Trigonal Pb3ZnSnS5 from first principles

Pb3ZnSnS5 was modelled from Pb3CdSnS5 (R3m; itself made from PbS by substitution) by replacing Cd by Zn.

Method
Structure relaxed by HSE06 in the program VASP. Relaxed separately: r2SCAN (VASP), the machine-learned potential MACE-MPA-0 and PBEsol (VASP).

Computing times, on virtual CPUs of a shared Intel Xeon server
Method | k-points | One run
HSE06 (VASP) | 3×3×3 | 7.1 min on 16 CPUs
PBEsol (VASP) | 9×9×9 | 5.1 min on 2 CPUs
r2SCAN (VASP) | 9×9×9 | 3.9 min on 12 CPUs
MACE-MPA-0 | n/a | under 1 s on 1 CPU
One run is the wall time to compute the 10-atom cell from scratch, at fixed geometry with those k-points, plus any analysis of its bands, orbitals and charges, which differs between methods. Semilocal runs correct the energies, forces and stresses of HSE06 (VASP) for a coarse k-mesh, and a single run's time leaves them out.

A machine-learned potential finds that this structure, once disturbed, distorts and gains at least 43 meV per atom. Spin-orbit coupling is left out of the properties listed below, though the crystal holds Pb. The formation energy's elemental references include the S8 molecule. The HSE06 k-mesh is coarse, which can put its gap about 0.1 eV off. The density of states is a broadened average over interpolated bands, and can be 20% or more from the value at the Fermi level itself.

Structure
The crystal is trigonal (R3m). Its primitive cell in extended XYZ format, in Å:
10
Lattice="4.0318 0 0 -2.0159 -3.4917 0 0 2.3278 -17.5221" pbc="T T T"
S 2.016 -1.164 -1.834
S 0 0 -5.333
S 2.016 1.164 -9.066
S 2.016 -1.164 -12.891
S 0 0 -15.61
Zn 2.016 1.164 -13.73
Sn 0 -2.328 -3.278
Pb 2.016 -1.164 -17.148
Pb 2.016 -1.164 -6.877
Pb 0 0 -10.606

Properties
Band gap (eV): HSE06 gives 0.72, r2SCAN gives 0.49, PBEsol gives 0.00
Formation energy (eV/atom): HSE06 gives −0.482, r2SCAN gives −0.571, MACE-MPA-0 gives −0.466, PBEsol gives −0.488
Volume per atom (Å³): HSE06 gives 24.67, r2SCAN gives 24.70, MACE-MPA-0 gives 25.36, PBEsol gives 23.13
Density of states at E_F (states/eV per atom): PBEsol gives 0.03

In HSE06 the gap is indirect; the valence edge is mainly S p and Pb s.

Stability
At 0 K, MACE-MPA-0 finds it unstable, with imaginary vibration at the zone centre (down to 34i cm⁻¹).